Relaxed structures: Si4Ge3C

A uniaxial stress strained Si4Ge3C along [111]. Positive strain is tensile. Indices refer to the conventional cell of the ordered crystal (P-43m). The atoms and the rest of the lattice relaxed, so that the only stress is the imposed one.

Si4Ge3C (P-43m), -0.5% uniaxial strain along [111], relaxed in PBE (GPAW):
{"group": "R3m", "cell": {"a": 7.5, "c": 9.132}, "sites": [["C", "3a", 0, 0, 0.7502], ["Ge", "9b", 0.1668, 0.3336, 0.0829], ["Si", "3a", 0, 0, 0.9721], ["Si", "9b", 0.1857, 0.3714, 0.343]]}

Si4Ge3C (P-43m), -1% uniaxial strain along [111], relaxed in PBE (GPAW):
{"group": "R3m", "cell": {"a": 7.507, "c": 9.086}, "sites": [["C", "3a", 0, 0, 0.7503], ["Ge", "9b", 0.1669, 0.3338, 0.0825], ["Si", "3a", 0, 0, 0.9727], ["Si", "9b", 0.1858, 0.3716, 0.3432]]}

Si4Ge3C (P-43m), -1.5% uniaxial strain along [111], relaxed in PBE (GPAW):
{"group": "R3m", "cell": {"a": 7.514, "c": 9.04}, "sites": [["C", "3a", 0, 0, 0.7504], ["Ge", "9b", 0.167, 0.3341, 0.0821], ["Si", "3a", 0, 0, 0.9732], ["Si", "9b", 0.1859, 0.3718, 0.3434]]}

Si4Ge3C (P-43m), -1.5% uniaxial strain along [111], other dimensions held, relaxed in PBE (GPAW):
{"group": "R3m", "cell": {"a": 7.494, "c": 9.04}, "sites": [["C", "3a", 0, 0, 0.7504], ["Ge", "9b", 0.167, 0.334, 0.0823], ["Si", "3a", 0, 0, 0.9729], ["Si", "9b", 0.1859, 0.3718, 0.3433]]}
